Relaxed structures: Ga5P2AsSb2

Films of Ga5P2AsSb2 were cut with (010) or (100) faces. Each has the bulk's composition, and bare surfaces. Indices refer to the conventional cell of the ordered crystal (Imm2). On the tetragonal axes of the simpler crystal in which P and As aren't told apart, (010) is of the type {100} and (100) is of the type {100}. The in-plane lattice was held at the bulk's, and all atoms relaxed.

Ga5P2AsSb2 (Imm2), relaxed in r2SCAN+rVV10:
{"group": "Imm2", "cell": {"a": 4.063, "b": 4.064, "c": 28.728}, "sites": [["As", "2b", 0, 0.5, 0.2457], ["Ga", "2a", 0, 0, 0.1974], ["Ga", "2a", 0, 0, 0.4055], ["Ga", "2a", 0, 0, 0.6073], ["Ga", "2a", 0, 0, 0.794], ["Ga", "2a", 0, 0, 0.9958], ["P", "2b", 0, 0.5, 0.4507], ["P", "2b", 0, 0.5, 0.6524], ["Sb", "2b", 0, 0.5, 0.0515], ["Sb", "2b", 0, 0.5, 0.8497]]}

The (010) surface of Ga5P2AsSb2 (Imm2), 8.1 Å film, relaxed in HSE06:
40
Lattice="28.9296 0 0 0 4.0821 0 0 0 19.1067" pbc="T T F"
P 9.768 0.001 6.033
P 16.073 0.001 5.953
Sb 3.982 0.001 6.305
Ga 14.935 2.042 6.416
As 22.282 0.001 6.463
Sb 27.53 0.001 6.628
Ga 8.747 2.042 6.726
Ga 21.008 2.042 6.922
Ga 2.822 2.042 7.396
Ga 26.232 2.042 7.548
Ga 11.191 0.001 7.924
Sb 12.826 2.042 7.961
Ga 17.172 0.001 8.052
Sb 18.792 2.042 8.311
Ga 5.61 0.001 8.424
As 7.039 2.042 8.454
Ga 23.173 0.001 8.776
Ga 28.858 0.001 8.952
P 1.254 2.042 9.126
P 24.468 2.042 9.075
P 10.003 0.001 10.032
P 15.719 0.001 9.981
Ga 14.394 2.042 10.154
Ga 8.708 2.042 10.331
As 21.504 0.001 10.653
Ga 20.075 2.042 10.683
Sb 4.327 0.001 10.796
Sb 27.29 0.001 11.145
Ga 2.708 2.042 11.055
Ga 25.656 2.042 11.183
Ga 11.768 0.001 11.559
Ga 17.287 0.001 11.711
Ga 6.544 0.001 12.185
Ga 23.211 0.001 12.381
Sb 13.065 2.042 12.478
As 7.818 2.042 12.644
Ga 0.47 0.001 12.69
Sb 18.447 2.042 12.802
P 24.233 2.042 13.074
P 1.608 2.042 13.154

The (010) surface of Ga5P2AsSb2 (Imm2), 8.1 Å film, relaxed in PBEsol:
40
Lattice="28.7376 0 0 0 4.0667 0 0 0 19.1067" pbc="T T F"
P 15.985 0.001 5.93
P 9.687 0.001 6.014
Sb 3.933 0.001 6.328
Ga 14.852 2.034 6.412
As 22.18 0.001 6.484
Sb 27.365 0.001 6.668
Ga 8.68 2.035 6.733
Ga 20.906 2.035 6.948
Ga 2.794 2.034 7.442
Ga 26.073 2.035 7.598
Ga 11.098 0.002 7.903
Sb 12.729 2.035 7.925
Ga 17.055 0.001 8.033
Sb 18.67 2.035 8.293
Ga 5.55 0.001 8.443
As 6.973 2.035 8.453
Ga 23.02 0.001 8.806
Ga 28.658 0.001 9.002
P 24.303 2.035 9.106
P 1.235 2.034 9.168
P 15.604 0.002 9.939
P 9.934 0.001 10.001
Ga 14.289 2.035 10.105
Ga 8.651 2.035 10.301
As 21.341 0.001 10.654
Ga 19.919 2.035 10.664
Sb 4.301 0.001 10.814
Ga 2.686 2.035 11.073
Sb 27.098 0.001 11.181
Ga 25.467 2.034 11.204
Ga 11.705 0.001 11.508
Ga 17.163 0.002 11.665
Ga 6.537 0.001 12.159
Ga 23.048 0.001 12.374
Sb 12.996 2.035 12.439
As 7.811 2.035 12.623
Ga 0.484 0.002 12.695
Sb 18.301 2.035 12.779
P 24.056 2.035 13.092
P 1.616 2.035 13.177

The (010) surface of Ga5P2AsSb2 (Imm2), 8.1 Å film, relaxed in r2SCAN:
40
Lattice="28.8543 0 0 0 4.0772 0 0 0 19.1067" pbc="T T F"
P 16.041 0.001 5.947
P 9.725 0.001 6.03
Sb 3.958 0.001 6.326
Ga 14.906 2.04 6.399
As 22.249 0.001 6.482
Sb 27.463 0.001 6.657
Ga 8.709 2.04 6.72
Ga 20.978 2.04 6.92
Ga 2.801 2.04 7.412
Ga 26.163 2.04 7.565
Ga 11.154 0.001 7.91
Sb 12.786 2.04 7.925
Ga 17.132 0.001 8.044
Sb 18.751 2.04 8.287
Ga 5.59 0.001 8.442
As 7.013 2.04 8.45
Ga 23.117 0.001 8.796
Ga 28.779 0.001 8.989
P 1.248 2.04 9.145
P 24.407 2.04 9.089
P 9.98 0.001 10.018
P 15.676 0.001 9.961
Ga 14.352 2.04 10.118
Ga 8.69 2.04 10.31
As 21.44 0.001 10.657
Ga 20.017 2.04 10.665
Sb 4.324 0.001 10.819
Ga 2.705 2.04 11.063
Sb 27.213 0.001 11.181
Ga 25.581 2.04 11.196
Ga 11.736 0.001 11.541
Ga 17.228 0.001 11.694
Ga 6.55 0.001 12.187
Ga 23.136 0.001 12.386
Sb 13.035 2.04 12.45
As 7.822 2.04 12.625
Ga 0.479 0.001 12.708
Sb 18.386 2.04 12.781
P 24.152 2.04 13.076
P 1.614 2.04 13.16

The (010) surface of Ga5P2AsSb2 (Imm2), 8.1 Å film, relaxed in r2SCAN+rVV10:
40
Lattice="28.727 0 0 0 4.0629 0 0 0 19.1067" pbc="T T F"
P 9.689 0.001 6.039
P 15.972 0.001 5.958
Sb 3.954 0.001 6.319
Ga 14.838 2.033 6.418
As 22.15 0.001 6.474
Sb 27.345 0.001 6.639
Ga 8.674 2.033 6.733
Ga 20.88 2.033 6.924
Ga 2.795 2.033 7.408
Ga 26.048 2.033 7.555
Ga 11.101 0.001 7.927
Sb 12.729 2.033 7.95
Ga 17.05 0.001 8.057
Sb 18.665 2.033 8.3
Ga 5.565 0.001 8.442
As 6.983 2.033 8.46
Ga 23.011 0.001 8.786
Ga 28.648 0.001 8.971
P 1.241 2.033 9.134
P 24.297 2.033 9.079
P 9.933 0.001 10.028
P 15.604 0.001 9.973
Ga 14.285 2.033 10.136
Ga 8.647 2.033 10.321
As 21.346 0.001 10.646
Ga 19.928 2.033 10.665
Sb 4.302 0.001 10.807
Ga 2.687 2.033 11.05
Sb 27.093 0.001 11.157
Ga 25.465 2.033 11.18
Ga 11.684 0.001 11.552
Ga 17.158 0.001 11.699
Ga 6.517 0.001 12.183
Ga 23.037 0.001 12.373
Sb 12.982 2.033 12.467
As 7.787 2.033 12.633
Ga 0.474 0.001 12.688
Sb 18.317 2.033 12.788
P 1.608 2.033 13.148
P 24.052 2.033 13.068

The (100) surface of Ga5P2AsSb2 (Imm2), 8.1 Å film, relaxed in HSE06:
40
Lattice="4.0868 0 0 0 28.9296 0 0 0 19.0992" pbc="T T F"
P 0.001 1.417 5.873
As 0.001 7.762 6.119
P 0.001 24.13 6.329
Ga 2.045 2.529 6.395
Sb 0.001 13.185 6.507
Sb 0.001 18.524 6.542
Ga 2.045 25.299 6.7
Ga 2.045 8.789 7.012
Ga 2.045 19.891 7.351
Ga 2.045 14.395 7.537
Ga 0.001 0.213 7.912
Sb 2.045 4.569 8.034
Ga 0.001 6.204 8.036
Sb 2.045 27.517 8.084
Ga 0.001 23.203 8.511
Ga 0.001 11.66 8.704
P 2.045 10.331 8.769
As 2.045 21.813 8.828
Ga 0.001 17.357 8.954
P 2.045 16.042 9.192
P 0.001 1.577 9.907
Ga 2.045 2.892 10.146
As 0.001 7.349 10.271
P 0.001 24.796 10.33
Ga 2.045 26.124 10.395
Ga 2.045 8.738 10.588
Sb 0.001 13.052 11.015
Sb 0.001 19.034 11.066
Ga 2.045 20.669 11.064
Ga 2.045 14.678 11.187
Ga 0.001 28.86 11.562
Ga 0.001 5.427 11.748
Ga 0.001 23.254 12.087
Ga 0.001 10.834 12.4
Sb 2.045 4.06 12.557
Sb 2.045 27.65 12.593
Ga 0.001 16.994 12.704
P 2.045 9.665 12.77
As 2.045 22.227 12.981
P 2.045 15.882 13.227

The (100) surface of Ga5P2AsSb2 (Imm2), 8.1 Å film, relaxed in PBEsol:
40
Lattice="4.0685 0 0 0 28.7376 0 0 0 19.0992" pbc="T T F"
P 0.002 1.404 5.85
As 0.002 7.739 6.116
P 0.002 23.935 6.325
Ga 2.036 2.509 6.396
Sb 0.001 13.098 6.542
Sb 0.001 18.364 6.574
Ga 2.036 25.103 6.708
Ga 2.036 8.748 7.035
Ga 2.035 19.729 7.39
Ga 2.035 14.297 7.588
Ga 0.002 0.222 7.89
Sb 2.036 4.559 8.011
Ga 0.002 6.191 8.028
Sb 2.036 27.336 8.053
Ga 0.001 23.046 8.513
Ga 0.001 11.594 8.743
P 2.036 10.275 8.795
As 2.035 21.666 8.836
Ga 0.001 17.248 8.998
P 2.035 15.943 9.232
P 0.002 1.575 9.867
Ga 2.036 2.879 10.101
As 0.001 7.297 10.263
P 0.001 24.644 10.304
Ga 2.036 25.962 10.356
Ga 2.036 8.678 10.586
Sb 0.001 12.968 11.046
Sb 0.001 18.927 11.089
Ga 2.035 20.56 11.071
Ga 2.035 14.591 11.209
Ga 0.002 28.666 11.511
Ga 0.001 5.361 11.709
Ga 0.001 23.117 12.064
Ga 0.001 10.734 12.391
Sb 2.036 3.996 12.526
Sb 2.036 27.467 12.558
Ga 0.001 16.877 12.703
P 2.035 9.566 12.774
As 2.035 22.108 12.983
P 2.035 15.773 13.249

The (100) surface of Ga5P2AsSb2 (Imm2), 8.1 Å film, relaxed in r2SCAN:
40
Lattice="4.0795 0 0 0 28.8543 0 0 0 19.0992" pbc="T T F"
P 0.002 1.414 5.864
As 0.001 7.765 6.128
P 0.001 24.043 6.333
Ga 2.041 2.523 6.378
Sb 0.001 13.154 6.535
Sb 0.001 18.463 6.567
Ga 2.041 25.211 6.689
Ga 2.041 8.785 7.015
Ga 2.041 19.833 7.362
Ga 2.041 14.365 7.558
Ga 0.001 0.213 7.898
Sb 2.041 4.568 8.005
Ga 0.001 6.201 8.032
Sb 2.041 27.44 8.05
Ga 0.001 23.134 8.516
Ga 0.001 11.632 8.735
P 2.041 10.307 8.781
As 2.041 21.751 8.829
Ga 0.001 17.314 8.988
P 2.041 16 9.214
P 0.002 1.573 9.886
Ga 2.041 2.887 10.112
As 0.001 7.323 10.27
P 0.001 24.734 10.318
Ga 2.041 26.059 10.364
Ga 2.041 8.707 10.583
Sb 0.001 13.013 11.049
Sb 0.001 18.996 11.094
Ga 2.041 20.628 11.067
Ga 2.041 14.64 11.201
Ga 0.002 28.792 11.541
Ga 0.001 5.406 11.738
Ga 0.001 23.212 12.084
Ga 0.001 10.784 12.411
Sb 2.041 4.036 12.532
Sb 2.041 27.581 12.564
Ga 0.001 16.95 12.721
P 2.041 9.616 12.767
As 2.041 22.192 12.972
P 2.041 15.841 13.236

The (100) surface of Ga5P2AsSb2 (Imm2), 8.1 Å film, relaxed in r2SCAN+rVV10:
40
Lattice="4.0637 0 0 0 28.727 0 0 0 19.0992" pbc="T T F"
P 0.001 1.4 5.875
As 0.001 7.723 6.124
P 0.001 23.935 6.336
Ga 2.033 2.509 6.396
Sb 0.001 13.088 6.522
Sb 0.001 18.381 6.555
Ga 2.033 25.103 6.702
Ga 2.033 8.743 7.015
Ga 2.033 19.748 7.36
Ga 2.033 14.3 7.549
Ga 0.001 0.217 7.915
Sb 2.033 4.548 8.022
Ga 0.001 6.177 8.037
Sb 2.033 27.321 8.07
Ga 0.001 23.035 8.519
Ga 0.001 11.582 8.725
P 2.033 10.262 8.779
As 2.033 21.656 8.832
Ga 0.001 17.244 8.973
P 2.033 15.933 9.202
P 0.001 1.57 9.898
Ga 2.033 2.88 10.126
As 0.001 7.292 10.267
P 0.001 24.625 10.32
Ga 2.033 25.946 10.374
Ga 2.033 8.672 10.581
Sb 0.001 12.958 11.029
Sb 0.001 18.911 11.078
Ga 2.033 20.541 11.062
Ga 2.033 14.58 11.184
Ga 0.001 28.664 11.55
Ga 0.001 5.384 11.739
Ga 0.001 23.107 12.084
Ga 0.001 10.74 12.398
Sb 2.033 4.017 12.544
Sb 2.033 27.451 12.577
Ga 0.001 16.873 12.703
P 2.033 9.571 12.763
As 2.033 22.087 12.975
P 2.033 15.764 13.224
